Relaxed structures: LiFeAs

In LiFeAs, one As atom in 8 was replaced by Ge or Sn. All runs used one cell of 24 atoms, in which the atoms and the lattice relaxed.

LiFeAs (P4/nmm), relaxed in PBEsol (VASP) (doubtful):
{"group": "P4/nmm", "origin": 2, "cell": {"a": 3.736, "c": 6.054}, "sites": [["As", "2c", 0.25, 0.25, 0.276], ["Fe", "2b", 0.25, 0.75, 0.5], ["Li", "2c", 0.25, 0.25, 0.8341]]}

Ge substituting for As in LiFeAs (P4/nmm), 1 in 8, spin-polarized, relaxed in PBEsol (VASP) (doubtful):
{"group": "I4mm", "cell": {"a": 7.435, "c": 12.252}, "sites": [["As", "2a", 0, 0, 0.6406], ["As", "4b", 0, 0.5, 0.1375], ["As", "8c", 0.2487, 0.2487, 0.8637], ["Fe", "8d", 0, 0.2458, 0.2498], ["Fe", "8d", 0, 0.2522, 0.7508], ["Ge", "2a", 0, 0, 0.1298], ["Li", "2a", 0, 0, 0.4193], ["Li", "2a", 0, 0, 0.9139], ["Li", "4b", 0, 0.5, 0.4182], ["Li", "8c", 0.249, 0.249, 0.5818]]}
